Relaxed structures: PdNi4Cu4

Films of PdNi4Cu4 were cut with (100) or (110) faces. Each has the bulk's composition, and bare surfaces. Indices refer to the conventional cell of the ordered crystal (I4/mmm). The in-plane lattice was held at the bulk's, and all atoms relaxed.

PdNi4Cu4 (I4/mmm), spin-polarized, relaxed in r2SCAN+rVV10:
{"group": "I4/mmm", "cell": {"a": 7.556, "c": 3.566}, "sites": [["Cu", "8h", 0.1714, 0.1714, 0.5], ["Ni", "8i", 0, 0.3435, 0], ["Pd", "2a", 0, 0, 0]]}

The (100) surface of PdNi4Cu4 (I4/mmm), 7.6 Å film, spin-polarized, relaxed in r2SCAN:
18
Lattice="7.585 0 0 0 3.5823 0 0 0 19.3721" pbc="T T F"
Cu 2.42 0 6.591
Cu 5.165 0 6.591
Ni 0 0 6.732
Pd 3.792 1.791 7.708
Ni 1.199 1.791 7.792
Ni 6.386 1.791 7.792
Ni 0 0 9.013
Cu 2.504 0 9.084
Cu 5.081 0 9.084
Cu 1.289 1.791 10.288
Cu 6.296 1.791 10.288
Ni 3.792 1.791 10.359
Ni 2.594 0 11.58
Ni 4.991 0 11.58
Pd 0 0 11.664
Ni 3.792 1.791 12.64
Cu 1.372 1.791 12.782
Cu 6.213 1.791 12.782

The (100) surface of PdNi4Cu4 (I4/mmm), 7.6 Å film, spin-polarized, relaxed in PBEsol:
18
Lattice="7.5612 0 0 0 3.5496 0 0 0 19.3721" pbc="T T F"
Cu 2.415 0 6.584
Cu 5.146 0 6.584
Ni 0 0 6.735
Pd 3.781 1.775 7.717
Ni 1.2 1.775 7.795
Ni 6.361 1.775 7.795
Ni 0 0 9.025
Cu 2.496 0 9.083
Cu 5.065 0 9.083
Cu 1.284 1.775 10.289
Ni 3.781 1.775 10.347
Cu 6.277 1.775 10.289
Ni 2.58 0 11.577
Ni 4.981 0 11.577
Pd 0 0 11.655
Ni 3.781 1.775 12.637
Cu 1.365 1.775 12.789
Cu 6.196 1.775 12.789

The (100) surface of PdNi4Cu4 (I4/mmm), 7.6 Å film, spin-polarized, relaxed in r2SCAN+rVV10:
18
Lattice="7.5559 0 0 0 3.5662 0 0 0 19.3721" pbc="T T F"
Cu 2.414 0 6.591
Cu 5.141 0 6.591
Ni 0 0 6.732
Pd 3.778 1.783 7.718
Ni 1.197 1.783 7.796
Ni 6.359 1.783 7.796
Ni 0 0 9.014
Cu 2.494 0 9.087
Cu 5.062 0 9.087
Cu 1.284 1.783 10.285
Cu 6.272 1.783 10.285
Ni 3.778 1.783 10.359
Ni 2.581 0 11.576
Ni 4.975 0 11.576
Pd 0 0 11.654
Ni 3.778 1.783 12.64
Cu 1.363 1.783 12.781
Cu 6.192 1.783 12.781

The (110) surface of PdNi4Cu4 (I4/mmm), 10.7 Å film, spin-polarized, relaxed in r2SCAN:
18
Lattice="5.6546 -0.0102 0 -1.1286 3.3999 0 0 0 22.0116" pbc="T T F"
Cu 0 0 6.455
Ni 3.284 1.09 6.538
Ni 1.242 2.299 6.538
Cu 1.731 0.574 8.346
Pd -0.564 1.7 8.257
Cu 2.795 2.815 8.346
Cu 0 0 10.154
Ni 3.349 1.112 10.17
Ni 1.177 2.278 10.17
Ni 1.741 0.578 11.841
Ni 2.785 2.812 11.841
Cu -0.564 1.7 11.858
Cu 3.36 1.115 13.666
Cu 1.166 2.274 13.666
Pd 0 0 13.754
Ni 1.806 0.599 15.473
Ni 2.72 2.79 15.473
Cu -0.564 1.7 15.557

The (110) surface of PdNi4Cu4 (I4/mmm), 10.7 Å film, spin-polarized, relaxed in PBEsol:
18
Lattice="5.6335 0 0 -1.1183 3.3688 0 0 0 22.0116" pbc="T T F"
Cu 0 0 6.467
Ni 3.294 1.094 6.586
Ni 1.221 2.275 6.586
Pd -0.559 1.684 8.287
Cu 1.727 0.573 8.354
Cu 2.788 2.795 8.354
Cu 0 0 10.157
Ni 3.346 1.111 10.169
Ni 1.169 2.258 10.169
Ni 1.728 0.574 11.843
Ni 2.787 2.795 11.843
Cu -0.559 1.684 11.855
Pd 0 0 13.725
Cu 3.347 1.111 13.658
Cu 1.168 2.258 13.658
Ni 1.78 0.591 15.425
Ni 2.735 2.778 15.425
Cu -0.559 1.684 15.545

The (110) surface of PdNi4Cu4 (I4/mmm), 10.7 Å film, spin-polarized, relaxed in r2SCAN+rVV10:
18
Lattice="5.6325 -0.009 0 -1.1235 3.3846 0 0 0 22.0116" pbc="T T F"
Cu 0 0 6.464
Ni 3.275 1.087 6.548
Ni 1.234 2.288 6.548
Pd -0.562 1.692 8.268
Cu 1.725 0.573 8.354
Cu 2.784 2.803 8.354
Cu 0 0 10.156
Ni 3.338 1.108 10.172
Ni 1.171 2.268 10.172
Ni 1.733 0.575 11.84
Ni 2.776 2.8 11.84
Cu -0.562 1.692 11.855
Pd 0 0 13.743
Cu 3.346 1.111 13.658
Cu 1.163 2.265 13.658
Ni 1.796 0.596 15.463
Cu -0.562 1.692 15.547
Ni 2.713 2.779 15.463
